Relaxed structures: MnFe2

Films of MnFe2 with (10-10) faces were cut to different thicknesses. Each has the bulk's composition, and bare surfaces. Indices refer to the conventional cell of the ordered crystal (P-3m1). On the cubic axes of the simpler crystal in which Mn and Fe aren't told apart, (10-10) is of the type {211}. The in-plane lattice was held at the bulk's, and all atoms relaxed.

MnFe2 (P-3m1), spin-polarized, relaxed in PBEsol:
{"group": "P-3m1", "cell": {"a": 3.926, "c": 4.807}, "sites": [["Fe", "1a", 0, 0, 0], ["Fe", "1b", 0, 0, 0.5], ["Fe", "2d", "1/3", "2/3", 0.1651], ["Mn", "2d", "1/3", "2/3", 0.6621]]}

The (10-10) surface of MnFe2 (P-3m1), 6.8 Å film, spin-polarized, relaxed in PBEsol:
12
Lattice="4.8067 0 0 0 3.9257 0 0 0 18.6666" pbc="T T F"
Mn 4.629 1.963 6.47
Fe 2.238 1.963 6.634
Fe 0.8 0 7.626
Fe 3.199 0 7.615
Mn 1.552 1.963 8.781
Fe 3.973 1.963 8.798
Mn 0.051 0 9.886
Fe 2.436 0 9.869
Fe 0.802 1.963 11.041
Fe 3.21 1.963 11.052
Fe 4.171 0 12.032
Mn 1.78 0 12.197

The (10-10) surface of MnFe2 (P-3m1), 10.2 Å film, spin-polarized, relaxed in PBEsol:
18
Lattice="4.8067 0 0 0 3.9257 0 0 0 22.0666" pbc="T T F"
Mn 4.645 1.963 6.476
Fe 2.262 1.963 6.627
Fe 0.779 0 7.647
Fe 3.183 0 7.62
Mn 1.546 1.963 8.753
Fe 3.971 1.963 8.799
Mn 0.022 0 9.891
Fe 2.412 0 9.911
Fe 0.801 1.963 11.033
Fe 3.204 1.963 11.033
Mn 1.581 0 12.176
Fe 3.997 0 12.155
Mn 0.056 1.963 13.314
Fe 2.438 1.963 13.267
Fe 0.823 0 14.419
Fe 3.226 0 14.446
Fe 4.147 1.963 15.439
Mn 1.764 1.963 15.59

The (10-10) surface of MnFe2 (P-3m1), 13.6 Å film, spin-polarized, relaxed in PBEsol:
24
Lattice="4.8067 0 0 0 3.9257 0 0 0 25.4665" pbc="T T F"
Mn 4.65 1.963 6.472
Fe 2.264 1.963 6.623
Fe 0.785 0 7.642
Fe 3.191 0 7.616
Mn 1.551 1.963 8.758
Fe 3.977 1.963 8.798
Mn 0.029 0 9.884
Fe 2.415 0 9.903
Fe 0.799 1.963 11.046
Fe 3.201 1.963 11.033
Mn 1.584 0 12.162
Fe 3.998 0 12.161
Mn 0.018 1.963 13.305
Fe 2.411 1.963 13.305
Fe 0.803 0 14.421
Fe 3.208 0 14.433
Mn 1.573 1.963 15.582
Fe 3.994 1.963 15.563
Mn 0.052 0 16.709
Fe 2.432 0 16.669
Fe 0.817 1.963 17.824
Fe 3.218 1.963 17.851
Fe 4.145 0 18.843
Mn 1.759 0 18.994
